Relaxed structures: Ba3Zr2PbO9

In Ba3Zr2PbO9, a fraction x of the Ba atoms was replaced by Sr. Every composition used one cell of 15 atoms with 3 of these sites, and the atoms and the lattice relaxed.

Ba3Zr2PbO9 (P-3m1), relaxed in PBEsol (VASP):
{"group": "P-3m1", "cell": {"a": 5.953, "c": 7.294}, "sites": [["Ba", "1a", 0, 0, 0], ["Ba", "2d", "1/3", "2/3", 0.3352], ["O", "3e", 0, 0.5, 0], ["O", "6i", 0.1699, 0.3397, 0.6715], ["Pb", "1b", 0, 0, 0.5], ["Zr", "2d", "1/3", "2/3", 0.837]]}

Ba3Zr2PbO9 (P-3m1), relaxed in SCAN (VASP):
{"group": "P-3m1", "cell": {"a": 5.982, "c": 7.328}, "sites": [["Ba", "1a", 0, 0, 0], ["Ba", "2d", "1/3", "2/3", 0.3373], ["O", "3e", 0, 0.5, 0], ["O", "6i", 0.1702, 0.3403, 0.6716], ["Pb", "1b", 0, 0, 0.5], ["Zr", "2d", "1/3", "2/3", 0.8379]]}

Ba3Zr2PbO9 (P-3m1), relaxed in mBEEF (VASP):
{"group": "P-3m1", "cell": {"a": 5.99, "c": 7.338}, "sites": [["Ba", "1a", 0, 0, 0], ["Ba", "2d", "1/3", "2/3", 0.3359], ["O", "3e", 0, 0.5, 0], ["O", "6i", 0.1699, 0.3397, 0.6713], ["Pb", "1b", 0, 0, 0.5], ["Zr", "2d", "1/3", "2/3", 0.8371]]}

Ba2SrZr2PbO9 (P-3m1), unstable to distortion according to a learned potential, relaxed in PBEsol (VASP):
{"group": "P-3m1", "cell": {"a": 5.925, "c": 7.278}, "sites": [["Ba", "2d", "1/3", "2/3", 0.3317], ["O", "3e", 0, 0.5, 0], ["O", "6i", 0.1681, 0.3363, 0.6749], ["Pb", "1b", 0, 0, 0.5], ["Sr", "1a", 0, 0, 0], ["Zr", "2d", "1/3", "2/3", 0.8374]]}

Ba2SrZr2PbO9 (P-3m1), unstable to distortion according to a learned potential, relaxed in r2SCAN (VASP):
{"group": "P-3m1", "cell": {"a": 5.952, "c": 7.309}, "sites": [["Ba", "2d", "1/3", "2/3", 0.3325], ["O", "3e", 0, 0.5, 0], ["O", "6i", 0.1679, 0.3357, 0.6746], ["Pb", "1b", 0, 0, 0.5], ["Sr", "1a", 0, 0, 0], ["Zr", "2d", "1/3", "2/3", 0.8375]]}

Ba2SrZr2PbO9 (P-3m1), unstable to distortion according to a learned potential, relaxed in SCAN (VASP):
{"group": "P-3m1", "cell": {"a": 5.951, "c": 7.309}, "sites": [["Ba", "2d", "1/3", "2/3", 0.3317], ["O", "3e", 0, 0.5, 0], ["O", "6i", 0.1683, 0.3365, 0.6754], ["Pb", "1b", 0, 0, 0.5], ["Sr", "1a", 0, 0, 0], ["Zr", "2d", "1/3", "2/3", 0.8379]]}

Ba2SrZr2PbO9 (P-3m1), unstable to distortion according to a learned potential, relaxed in mBEEF (VASP):
{"group": "P-3m1", "cell": {"a": 5.958, "c": 7.316}, "sites": [["Ba", "2d", "1/3", "2/3", 0.3324], ["O", "3e", 0, 0.5, 0], ["O", "6i", 0.1681, 0.3361, 0.6748], ["Pb", "1b", 0, 0, 0.5], ["Sr", "1a", 0, 0, 0], ["Zr", "2d", "1/3", "2/3", 0.8376]]}

BaSr2Zr2PbO9 (P3m1), unstable to distortion according to a learned potential, relaxed in PBEsol (VASP):
{"group": "P3m1", "cell": {"a": 5.896, "c": 7.28}, "sites": [["Ba", "1b", "1/3", "2/3", 0.3423], ["O", "3d", 0.1698, 0.3396, 0.6697], ["O", "3d", 0.331, 0.1655, 0.3191], ["O", "3d", 0.5033, 0.0067, 0.9919], ["Pb", "1a", 0, 0, 0.5013], ["Sr", "1a", 0, 0, 0.0113], ["Sr", "1c", "2/3", "1/3", 0.6984], ["Zr", "1b", "1/3", "2/3", 0.8377], ["Zr", "1c", "2/3", "1/3", 0.1671]]}

BaSr2Zr2PbO9 (P3m1), unstable to distortion according to a learned potential, relaxed in r2SCAN (VASP):
{"group": "P3m1", "cell": {"a": 5.926, "c": 7.28}, "sites": [["Ba", "1b", "1/3", "2/3", 0.3372], ["O", "3d", 0.1679, 0.3358, 0.6731], ["O", "3d", 0.3356, 0.1678, 0.3254], ["O", "3d", 0.5022, 0.0044, 0.9948], ["Pb", "1a", 0, 0, 0.4998], ["Sr", "1a", 0, 0, 0.9976], ["Sr", "1c", "2/3", "1/3", 0.6832], ["Zr", "1b", "1/3", "2/3", 0.8369], ["Zr", "1c", "2/3", "1/3", 0.1653]]}

BaSr2Zr2PbO9 (P3m1), unstable to distortion according to a learned potential, relaxed in SCAN (VASP):
{"group": "P3m1", "cell": {"a": 5.924, "c": 7.283}, "sites": [["Ba", "1b", "1/3", "2/3", 0.3388], ["O", "3d", 0.1685, 0.3371, 0.6734], ["O", "3d", 0.3359, 0.168, 0.3239], ["O", "3d", 0.5024, 0.0047, 0.9944], ["Pb", "1a", 0, 0, 0.4999], ["Sr", "1a", 0, 0, 0.9989], ["Sr", "1c", "2/3", "1/3", 0.6844], ["Zr", "1b", "1/3", "2/3", 0.8379], ["Zr", "1c", "2/3", "1/3", 0.1648]]}

BaSr2Zr2PbO9 (P3m1), unstable to distortion according to a learned potential, relaxed in mBEEF (VASP):
{"group": "P3m1", "cell": {"a": 5.93, "c": 7.29}, "sites": [["Ba", "1b", "1/3", "2/3", 0.3389], ["O", "3d", 0.1684, 0.3367, 0.6723], ["O", "3d", 0.3351, 0.1676, 0.3239], ["O", "3d", 0.5023, 0.0047, 0.994], ["Pb", "1a", 0, 0, 0.5002], ["Sr", "1a", 0, 0, 0.0006], ["Sr", "1c", "2/3", "1/3", 0.6866], ["Zr", "1b", "1/3", "2/3", 0.8373], ["Zr", "1c", "2/3", "1/3", 0.1658]]}

Sr3Zr2PbO9 (P-3m1), unstable to distortion according to a learned potential, relaxed in PBEsol (VASP):
{"group": "P-3m1", "cell": {"a": 5.883, "c": 7.211}, "sites": [["O", "3e", 0, 0.5, 0], ["O", "6i", 0.1692, 0.3385, 0.6712], ["Pb", "1b", 0, 0, 0.5], ["Sr", "1a", 0, 0, 0], ["Sr", "2d", "1/3", "2/3", 0.3344], ["Zr", "2d", "1/3", "2/3", 0.8366]]}

Sr3Zr2PbO9 (P-3m1), unstable to distortion according to a learned potential, relaxed in r2SCAN (VASP):
{"group": "P-3m1", "cell": {"a": 5.903, "c": 7.233}, "sites": [["O", "3e", 0, 0.5, 0], ["O", "6i", 0.1692, 0.3383, 0.6705], ["Pb", "1b", 0, 0, 0.5], ["Sr", "1a", 0, 0, 0], ["Sr", "2d", "1/3", "2/3", 0.3359], ["Zr", "2d", "1/3", "2/3", 0.8366]]}

Sr3Zr2PbO9 (P-3m1), unstable to distortion according to a learned potential, relaxed in SCAN (VASP):
{"group": "P-3m1", "cell": {"a": 5.904, "c": 7.231}, "sites": [["O", "3e", 0, 0.5, 0], ["O", "6i", 0.1698, 0.3396, 0.6709], ["Pb", "1b", 0, 0, 0.5], ["Sr", "1a", 0, 0, 0], ["Sr", "2d", "1/3", "2/3", 0.3375], ["Zr", "2d", "1/3", "2/3", 0.8375]]}

Sr3Zr2PbO9 (P-3m1), unstable to distortion according to a learned potential, relaxed in mBEEF (VASP):
{"group": "P-3m1", "cell": {"a": 5.908, "c": 7.237}, "sites": [["O", "3e", 0, 0.5, 0], ["O", "6i", 0.1693, 0.3387, 0.6706], ["Pb", "1b", 0, 0, 0.5], ["Sr", "1a", 0, 0, 0], ["Sr", "2d", "1/3", "2/3", 0.3366], ["Zr", "2d", "1/3", "2/3", 0.8368]]}
